Relaxed structures: CoAsO4

Films of CoAsO4 with (110) faces were cut to different thicknesses. Each has the bulk's composition, and bare surfaces. Indices refer to the conventional cell of the ordered crystal (Imma). The in-plane lattice was held at the bulk's, and all atoms relaxed.

The (110) surface of CoAsO4 (Imma), 4.0 Å film, spin-polarized, relaxed in HSE06:
12
Lattice="5.588 -0.0057 0 -0.052 5.5878 0 0 0 15.222" pbc="T T F"
O 0.665 2.954 5.709
O 0.1 0.189 5.989
Co 1.533 1.326 6.142
O 2.387 5.358 6.248
As 0.967 4.406 6.505
O 2.81 2.288 7.048
O 0.889 4.192 8.174
As 3.023 2.367 8.717
O 3.963 3.795 8.974
Co 5.526 2.902 9.08
O 4.401 1.459 9.233
O 1.573 2.054 9.513

The (110) surface of CoAsO4 (Imma), 4.0 Å film, spin-polarized, relaxed in PBEsol:
12
Lattice="5.6175 0 0 -0.0465 5.6173 0 0 0 15.222" pbc="T T F"
O 0.595 2.923 5.788
O 0.11 0.181 6.071
Co 1.504 1.332 6.203
O 2.426 5.453 6.322
As 1.026 4.399 6.563
O 2.8 2.392 6.957
O 0.988 4.189 8.265
As 3.009 2.432 8.659
O 4.051 3.841 8.9
Co 5.556 2.885 9.019
O 4.416 1.481 9.151
O 1.537 1.989 9.434

The (110) surface of CoAsO4 (Imma), 4.0 Å film, spin-polarized, relaxed in r2SCAN:
12
Lattice="5.6042 -0.0019 0 -0.0484 5.604 0 0 0 15.222" pbc="T T F"
O 0.58 2.99 5.805
O 0.047 0.228 6.105
Co 1.487 1.367 6.184
O 2.364 5.425 6.281
As 0.949 4.452 6.58
O 2.827 2.355 6.964
O 0.953 4.213 8.258
As 3.066 2.352 8.642
O 4.027 3.775 8.941
Co -0.024 2.865 9.038
O 4.454 1.414 9.117
O 1.607 1.972 9.417

The (110) surface of CoAsO4 (Imma), 6.0 Å film, relaxed in HSE06:
18
Lattice="5.588 -0.0057 0 -0.052 5.5878 0 0 0 17.2162" pbc="T T F"
O 2.518 5.542 6.456
O 0.194 0.026 6.573
Co 1.422 1.402 6.653
O 0.239 2.931 6.698
O 2.666 2.878 6.793
As 1.309 4.385 6.842
O 1.439 1.563 8.462
O 4.172 1.487 8.588
Co -0.003 2.771 8.608
As 2.791 2.768 8.608
O 1.41 4.049 8.629
O 4.144 3.973 8.754
As 4.274 1.152 10.374
O 2.916 2.658 10.423
O 5.344 2.605 10.518
Co 4.16 4.134 10.563
O 5.389 5.51 10.643
O 3.012 5.582 10.76

The (110) surface of CoAsO4 (Imma), 6.0 Å film, relaxed in PBEsol:
18
Lattice="5.6175 0 0 -0.0465 5.6173 0 0 0 17.2162" pbc="T T F"
O 0.176 0.043 6.512
O 2.59 0.008 6.505
Co 1.409 1.404 6.667
O 2.666 2.83 6.745
O 0.201 2.882 6.703
As 1.311 4.402 6.786
O 1.402 1.564 8.464
O 4.227 1.487 8.602
Co 0 2.786 8.608
As 2.809 2.786 8.608
O 1.391 4.084 8.615
O 4.216 4.007 8.752
As 4.307 1.17 10.43
O 2.952 2.742 10.471
O 5.417 2.689 10.513
Co 4.209 4.167 10.549
O 5.441 5.528 10.704
O 3.027 5.563 10.711

The (110) surface of CoAsO4 (Imma), 6.0 Å film, relaxed in r2SCAN:
18
Lattice="5.6042 -0.0019 0 -0.0484 5.604 0 0 0 17.2162" pbc="T T F"
O 2.537 5.58 6.484
O 0.179 0.035 6.558
Co 1.42 1.409 6.658
O 0.222 2.92 6.695
O 2.679 2.861 6.776
As 1.308 4.403 6.82
O 1.43 1.56 8.467
O 4.195 1.486 8.591
Co -0.001 2.779 8.608
As 2.801 2.778 8.608
O 1.407 4.07 8.625
O 4.173 3.996 8.749
As 4.295 1.153 10.396
O 2.924 2.695 10.44
O 5.38 2.636 10.522
Co 4.182 4.147 10.558
O 5.423 5.521 10.658
O 3.017 5.579 10.732

The (110) surface of CoAsO4 (Imma), 8.0 Å film, relaxed in HSE06:
24
Lattice="5.588 -0.0057 0 -0.052 5.5878 0 0 0 19.2104" pbc="T T F"
O 2.493 5.486 6.433
O 0.112 5.585 6.601
Co 1.413 1.359 6.669
O 0.236 2.884 6.685
O 2.673 2.804 6.778
As 1.273 4.348 6.833
O 1.445 1.543 8.487
Co -0.011 2.747 8.622
As 2.817 2.738 8.571
O 1.412 4.016 8.61
O 4.157 1.471 8.735
O 4.126 3.955 8.73
O 2.904 2.714 10.475
O 5.388 2.702 10.48
As 4.183 1.383 10.64
Co 4.163 4.143 10.588
O 5.42 5.577 10.6
O 3 0.002 10.724
O 4.25 1.24 12.433
As 0.166 5.446 12.378
O 4.298 4.392 12.525
Co 2.763 5.556 12.541
O 1.412 4.295 12.61
O 1.346 1.088 12.777

The (110) surface of CoAsO4 (Imma), 8.0 Å film, relaxed in PBEsol:
24
Lattice="5.6175 0 0 -0.0465 5.6173 0 0 0 19.2104" pbc="T T F"
O 0.145 0.026 6.533
O 2.517 5.595 6.489
Co 1.391 1.377 6.678
O 2.659 2.785 6.724
O 0.184 2.852 6.708
As 1.277 4.381 6.778
O 1.411 1.558 8.476
Co 0.002 2.771 8.62
As 2.843 2.777 8.561
O 1.393 4.061 8.6
O 4.214 1.485 8.709
O 4.189 4.003 8.721
O 2.924 2.764 10.502
O 5.443 2.76 10.489
As 4.228 1.404 10.65
Co 4.199 4.18 10.591
O 5.477 5.581 10.611
O 2.974 5.579 10.734
As 0.18 5.468 12.433
O 4.237 1.22 12.486
O 4.278 4.363 12.503
Co 2.793 5.558 12.533
O 1.431 1.101 12.721
O 1.453 4.301 12.677

The (110) surface of CoAsO4 (Imma), 8.0 Å film, relaxed in r2SCAN:
24
Lattice="5.6042 -0.0019 0 -0.0484 5.604 0 0 0 19.2104" pbc="T T F"
O 2.508 5.535 6.464
O 0.146 0.01 6.584
Co 1.405 1.372 6.672
O 0.213 2.878 6.689
O 2.679 2.797 6.756
As 1.269 4.373 6.812
O 1.437 1.545 8.487
Co -0.005 2.758 8.622
As 2.831 2.756 8.563
O 1.409 4.04 8.608
O 4.181 1.474 8.723
O 4.15 3.982 8.72
O 2.911 2.734 10.487
O 5.419 2.724 10.491
As 4.204 1.395 10.647
Co 4.181 4.162 10.589
O 5.451 5.587 10.602
O 2.956 5.595 10.723
As 0.181 5.452 12.398
O 4.246 1.243 12.454
O 4.299 4.382 12.521
Co 2.783 5.561 12.539
O 1.431 4.291 12.626
O 1.381 1.097 12.747

The (110) surface of CoAsO4 (Imma), 10.0 Å film, relaxed in HSE06:
30
Lattice="5.588 -0.0057 0 -0.052 5.5878 0 0 0 21.2045" pbc="T T F"
O 2.528 5.5 6.434
O 0.199 0.013 6.61
Co 1.45 1.374 6.673
O 0.274 2.897 6.702
O 2.712 2.818 6.776
As 1.308 4.365 6.842
O 1.495 1.555 8.489
Co 0.036 2.756 8.636
As 2.864 2.757 8.566
O 1.457 4.03 8.618
O 4.212 1.476 8.724
O 4.179 3.961 8.728
O 2.941 2.712 10.464
O 5.409 2.694 10.508
As 4.213 1.358 10.602
Co 4.187 4.152 10.602
O 3.017 0.022 10.697
O 5.485 0.004 10.74
O 4.214 1.241 12.481
O 4.195 4.343 12.476
O 1.329 4.28 12.586
As 5.51 5.547 12.639
Co 2.75 5.554 12.569
O 1.343 1.167 12.716
As 1.478 3.945 14.363
O 0.074 5.492 14.429
Co 1.387 1.348 14.531
O 2.512 5.412 14.502
O 2.638 2.709 14.594
O 0.258 2.81 14.77

The (110) surface of CoAsO4 (Imma), 10.0 Å film, relaxed in PBEsol:
30
Lattice="5.6175 0 0 -0.0465 5.6173 0 0 0 21.2045" pbc="T T F"
O 0.164 0.049 6.538
O 2.536 5.614 6.487
Co 1.412 1.399 6.676
O 2.681 2.807 6.721
O 0.206 2.874 6.715
As 1.295 4.403 6.783
O 1.438 1.575 8.474
Co 0.028 2.784 8.626
As 2.867 2.801 8.555
O 1.416 4.079 8.605
O 4.245 1.493 8.692
O 4.22 4.016 8.727
O 5.449 2.747 10.502
O 2.948 2.763 10.491
As 4.237 1.37 10.602
Co 4.213 4.178 10.602
O 2.978 5.609 10.703
O 5.478 5.593 10.714
O 4.228 1.246 12.513
O 4.207 4.34 12.477
O 1.393 4.278 12.599
Co 2.781 5.573 12.579
As 5.559 5.556 12.65
O 1.417 1.164 12.731
As 1.514 3.953 14.422
Co 1.443 1.341 14.529
O 0.128 5.55 14.484
O 2.603 5.483 14.49
O 0.273 2.742 14.718
O 2.691 2.691 14.667

The (110) surface of CoAsO4 (Imma), 10.0 Å film, relaxed in r2SCAN:
30
Lattice="5.6042 -0.0019 0 -0.0484 5.604 0 0 0 21.2045" pbc="T T F"
O 2.539 5.552 6.464
O 0.176 0.03 6.591
Co 1.437 1.391 6.673
O 0.246 2.897 6.702
O 2.712 2.816 6.753
As 1.299 4.394 6.82
O 1.479 1.56 8.487
Co 0.035 2.77 8.632
As 2.87 2.779 8.559
O 1.446 4.058 8.615
O 4.228 1.482 8.708
O 4.196 3.992 8.721
O 2.942 2.733 10.476
O 5.434 2.714 10.512
As 4.226 1.365 10.602
Co 4.202 4.167 10.602
O 3.018 0.015 10.692
O 5.461 5.6 10.728
O 4.224 1.248 12.496
O 4.208 4.341 12.483
O 1.353 4.278 12.589
Co 2.764 5.565 12.572
As 5.534 5.555 12.646
O 1.368 1.171 12.717
As 1.5 3.942 14.385
Co 1.411 1.341 14.531
O 2.554 5.439 14.502
O 0.087 5.52 14.451
O 2.671 2.702 14.614
O 0.261 2.784 14.741
